Crystal record: Sn3FeNi12 (P4/mmm)

This crystal was modelled from Mn3CoNi12 (P4/mmm) by replacing Mn by Sn, then replacing Co by Fe.

How was it computed?
VASP relaxed the cell in PBEsol, with PBE PAW potentials (Fe, Ni, Sn_d), a 450 eV cutoff, Gaussian smearing of 0.1 eV. A copy was also relaxed with the machine-learned potential MACE-MPA-0.

Computing times, on virtual CPUs of a shared AMD EPYC server
Method | k-points | One run
PBEsol (VASP) | 9×9×2 | not given
MACE-MPA-0 | n/a | under 1 s on 1 CPU
PBEsol+DMFT (w2dynamics) | 10×10×2 | 25 min on 16 CPUs
One run is the wall time to compute the 16-atom cell from scratch, at fixed geometry with those k-points, plus any analysis of its bands, orbitals and charges, which differs between methods. DMFT's k-points and times are for primitive cells, which can have fewer atoms, and one run covers its bands and all the iterations of its loop.

The density of states is a broadened average over interpolated bands, and can be 20% or more from the value at the Fermi level itself. The spins were started parallel, and another order may lie lower.

Where are the atoms?
The crystal is tetragonal (P4/mmm). Its primitive cell in extended XYZ format, in Å:
16
Lattice="3.646 0 0 0 3.646 0 0 0 14.4254" pbc="T T T"
Sn 0 0 0
Sn 0 0 3.718
Sn 0 0 10.707
Fe 0 0 7.213
Ni 1.823 1.823 0
Ni 1.823 1.823 7.213
Ni 1.823 1.823 3.696
Ni 1.823 1.823 10.729
Ni 0 1.823 1.857
Ni 0 1.823 12.568
Ni 1.823 0 1.857
Ni 1.823 0 12.568
Ni 0 1.823 5.589
Ni 0 1.823 8.837
Ni 1.823 0 5.589
Ni 1.823 0 8.837

What does the calculation predict?
Property | PBEsol | MACE-MPA-0
Formation energy (eV/atom) | −0.181 | −0.152
Spin moment per atom (μB) | 0.34 | n/a
Volume per atom (Å³) | 11.98 | 12.43
Bulk modulus (GPa) | n/a | 177
Density of states within 0.4 eV of E_F (states/eV per atom) | 0.81 | n/a

It has no band gap in PBEsol, and the states at the Fermi level are mainly Ni d. Dynamical mean-field theory (PBEsol+DMFT in w2dynamics; U = 6.6 eV and J = 0.82 eV on Fe d; U = 8.5 eV and J = 0.93 eV on Ni d) describes the paramagnet at 600 K. Such results depend on U and J. The paramagnet is a metal whose carriers scatter off the localised d electrons of Fe, so no mass enhancement is given. It has unscreened d moments of up to 2.6 μB.

What is known of its stability?
At 0 K, MACE-MPA-0 finds no imaginary vibration in a supercell of 64 atoms.